Relaxed structures: NiGe

Shear strain was applied to NiGe between [001] and [010]. The strain is the decrease of the right angle between them, in hundredths of a radian. Only the atoms relaxed in the strained cells.

NiGe (Pnma), +1.12% shear strain between [001] and [010], relaxed in PBE (VASP):
{"group": "P2_1/c", "cell": {"a": 3.478, "b": 5.4, "c": 6.773, "beta": 120.26}, "sites": [["Ge", "4e", 0.3388, 0.6898, 0.0871], ["Ni", "4e", 0.0588, 0.0058, 0.8096]]}

NiGe (Pnma), +2.25% shear strain between [001] and [010], relaxed in PBE (VASP):
{"group": "P2_1/c", "cell": {"a": 3.479, "b": 5.4, "c": 6.739, "beta": 119.78}, "sites": [["Ge", "4e", 0.3406, 0.69, 0.0871], ["Ni", "4e", 0.0579, 0.0058, 0.8095]]}

NiGe (Pnma), +3.38% shear strain between [001] and [010], relaxed in PBE (VASP):
{"group": "P2_1/c", "cell": {"a": 3.479, "b": 5.4, "c": 6.705, "beta": 119.3}, "sites": [["Ge", "4e", 0.3423, 0.6902, 0.0871], ["Ni", "4e", 0.0568, 0.0058, 0.8093]]}
